Relaxed structures: LaRhSi3

One point defect at a time was put into LaRhSi3: Rh vacancy; La vacancy. The perfect cell has 25 atoms. Its lattice was held, and the atoms relaxed.

A neutral Rh vacancy in LaRhSi3 (I4mm), 25-atom cell, relaxed in r2SCAN (VASP):
{"group": "I4", "cell": {"a": 9.552, "c": 9.857}, "sites": [["La", "2a", 0, 0, 0.5846], ["La", "8c", 0.1012, 0.7028, 0.0997], ["Rh", "8c", 0.1078, 0.6965, 0.4442], ["Si", "2a", 0, 0, 0.2184], ["Si", "4b", 0, 0.5, 0.3372], ["Si", "8c", 0.0947, 0.1882, 0.836], ["Si", "8c", 0.0966, 0.6993, 0.6867], ["Si", "8c", 0.1009, 0.2106, 0.3401]]}

A neutral Rh vacancy in LaRhSi3 (I4mm), 25-atom cell, relaxed in PBEsol (VASP):
{"group": "I4", "cell": {"a": 9.48, "c": 9.791}, "sites": [["La", "2a", 0, 0, 0.5863], ["La", "8c", 0.102, 0.7011, 0.0999], ["Rh", "8c", 0.1086, 0.6972, 0.444], ["Si", "2a", 0, 0, 0.2062], ["Si", "4b", 0, 0.5, 0.3375], ["Si", "8c", 0.0922, 0.1844, 0.8402], ["Si", "8c", 0.097, 0.6994, 0.6861], ["Si", "8c", 0.0996, 0.2089, 0.3388]]}

A neutral La vacancy in LaRhSi3 (I4mm), 25-atom cell, relaxed in r2SCAN (VASP):
{"group": "I4", "cell": {"a": 9.552, "c": 9.857}, "sites": [["La", "8c", 0.1007, 0.7, 0.1002], ["Rh", "2a", 0, 0, 0.949], ["Rh", "8c", 0.1029, 0.6969, 0.4447], ["Si", "2a", 0, 0, 0.1919], ["Si", "4b", 0, 0.5, 0.3367], ["Si", "8c", 0.0944, 0.1914, 0.3477], ["Si", "8c", 0.0961, 0.7108, 0.6842], ["Si", "8c", 0.0976, 0.1956, 0.8323]]}

A neutral La vacancy in LaRhSi3 (I4mm), 25-atom cell, relaxed in PBEsol (VASP):
{"group": "I4", "cell": {"a": 9.48, "c": 9.791}, "sites": [["La", "8c", 0.1005, 0.6998, 0.1], ["Rh", "2a", 0, 0, 0.95], ["Rh", "8c", 0.1025, 0.6967, 0.4454], ["Si", "2a", 0, 0, 0.1918], ["Si", "4b", 0, 0.5, 0.3364], ["Si", "8c", 0.0977, 0.1971, 0.3453], ["Si", "8c", 0.0978, 0.1965, 0.8335], ["Si", "8c", 0.098, 0.7093, 0.6848]]}
